Crystal record: Ba4SSe3 (P4/mmm)

This crystal was derived from Sr4SSe3 (P4/mmm) by replacing Sr by Ba.

HSE06: hybrid DFT (our DFT code), gave the structure
r2SCAN: meta-GGA DFT (our DFT code), relaxed for itself
PET-OMat-S: machine-learned potential, relaxed for itself

Computing times, on virtual CPUs of a shared Intel Xeon server
Method | k-points | One run
HSE06 (our DFT code) | 6×6×2 | 2.4 min on 2 CPUs
r2SCAN (our DFT code) | 6×6×2 | 86 s on 1 CPU
MGGAC (VASP) | 6×6×2 | not given
GLLB-SC (GPAW) | 6×6×2 | not given
HSE03 (our DFT code) | 5×5×2 | 86 s on 2 CPUs
PET-OMat-S | n/a | under 1 s on 1 CPU
One run is the wall time to compute the 8-atom cell from scratch, at fixed geometry with those k-points, plus any analysis of its bands, orbitals and charges, which differs between methods. Semilocal runs correct the energies, forces and stresses of HSE03 (our DFT code) for a coarse k-mesh, and a single run's time leaves them out.

The formation energy's elemental references include the S8 molecule.

The crystal is tetragonal (P4/mmm). Its primitive cell in JSON:
{"lattice_angstrom": [[4.6548, 0.0, 0.0], [0.0, 4.6548, 0.0], [0.0, 0.0, 13.1561]], "species": ["S", "Se", "Se", "Se", "Ba", "Ba", "Ba", "Ba"], "fractional": [[0.5, 0.5, 0.5], [0.5, 0.5, 0.0], [0.0, 0.0, 0.2516], [0.0, 0.0, 0.7484], [0.0, 0.0, 0.0], [0.0, 0.0, 0.5], [0.5, 0.5, 0.2547], [0.5, 0.5, 0.7453]]}

Property | HSE06 | r2SCAN | PET-OMat-S
Band gap (eV) | 2.83 | 2.37 | n/a
Formation energy (eV/atom) | −2.294 | −2.397 | −2.052
Volume per atom (Å³) | 35.63 | 35.84 | 36.47
Bulk modulus (GPa) | n/a | n/a | 36
Harmonic-mean hole mass (m_e) | n/a | 0.56 | n/a
Shear modulus (GPa) | n/a | n/a | 21

In HSE06 the gap is direct. GLLB-SC in the program GPAW disagrees on the band gap, giving 4.05 eV. LDA in the program GPAW disagrees on the band gap, giving 1.65 eV.

At 0 K, HSE06 finds no imaginary vibration at the zone centre.